Magnetic moments of CsCrFe4O7 (Cmc21)

The starting structure is that of KZn4SbO7 (P63mc), with Sb replaced by Cr, Zn replaced by Fe, and K replaced by Cs.

VASP relaxed the atoms and the lattice in PBE+U, with PBE PAW potentials (O, Cr_pv, Fe_pv, Cs_sv), a 520 eV cutoff, Gaussian smearing of 0.05 eV, U = 3.7 eV on Cr d, U = 5.3 eV on Fe d and 4×4×2 k-points along the computed cell's own vectors. r2SCAN was run once at that geometry, with no U, from the same starting spins. Its potential for Cr has the 3p shell in the core. The spins are collinear and spin–orbit coupling is left out, so no moment has an orbital part. An atom's moment is the part within a sphere round it, so the atoms' moments needn't add up to the cell's. In a test, such moments on V to Ni lay typically 0.2 to 0.4 μB from measured ordered moments. In a test, a search of spin orders like the one below ended with antiparallel spins for three in four known antiferromagnets, and with parallel ones for seven in eight ferromagnets.

Computing times, on virtual CPUs of a shared server
Method | k-points | Work | Runs | Total CPU time
PBE+U (VASP) | 4×4×2 | 1 cell of 26 atoms, relaxed | 18 | 33 h
r2SCAN (VASP) | 4×4×2 | 1 cell of 26 atoms, fixed geometry | 1 | 2.4 h
A total includes any relaxation, mostly from another method's geometry, and further runs for band edges, spin states, other properties or references, whose cells and meshes can differ.

A machine-learned potential finds that the relaxed structure, once disturbed, distorts and gains about 9 meV per atom or more. The PBE+U formation energy is against the pure elements, each relaxed by the same method but with no U on Cr or Fe. It includes the fitted corrections of Wang et al. (2021) that the Materials Project uses: −0.687 eV for each O, −1.999 eV for each Cr and −2.256 eV for each Fe. In a test on known compounds, such values lay typically 0.05 eV per atom from measured enthalpies, and over 0.18 in one case of ten. It doesn't show whether the crystal is stable against other compounds.

The crystal is orthorhombic, Cmc21 (No. 36), with a = 6.196 Å, b = 10.965 Å, c = 10.140 Å. These and the sites are of the conventional cell, and the computed one has 26 atoms.

Element | Site | Position | Spin moment in PBE+U (μB) | Spin moment in r2SCAN (μB)
O | 4a | 0, 0.0016, 0.4488 | 0.02 | 0.04
O | 8b | 0.2295, 0.4102, 0.1860 | −0.08 | −0.03
O | 4a | 0, 0.1767, 0.1837 | 0.17 | 0.24
O | 8b | 0.2476, 0.2553, 0.4240 | 0.04 | −0.01
O | 4a | 0, 0.4865, 0.4195 | −0.22 | −0.26
Cr | 4a | 0, 0.3335, 0.3020 | 2.96 | 2.91
Fe | 4a | 0, 0.0079, 0.7389 | 3.69 | 3.75
Fe | 4a | 0, 0.1686, 0.9959 | 4.16 | 3.72
Fe | 8b | 0.2814, 0.0928, 0.4966 | −3.95 | −3.74
Cs | 4a | 0, 0.6663, 0.1776 | 0.00 | 0.00

Net spin moment of the 26-atom cell: PBE+U gives 6.00 μB, r2SCAN gives 6.01 μB
Formation energy: PBE+U gives −1.695 eV/atom
Volume: PBE+U gives 13.25 Å³ per atom

In PBE+U the state given has antiparallel spins that don't cancel, and a gap at the computed k-points. Its spins started with sizes of 4 μB on Cr and 5 μB on Fe. The crystal was first relaxed from a start with parallel spins, and two other patterns of signs were then tried at that geometry. The lower lay 52 meV per atom of Cr or Fe below the first state, so it was relaxed in its turn and is the one given. The first had parallel spins, with a net moment of 42.00 μB for this cell. An order that wasn't tried may lie lower. The relaxation kept the symmetry of the atoms and their starting spins. Any distortions of under 0.02 Å were then averaged out. The crystal started in the space group P63mc and ended in Cmc21. That change may belong to this one state at 0 K, and need not be seen in a sample.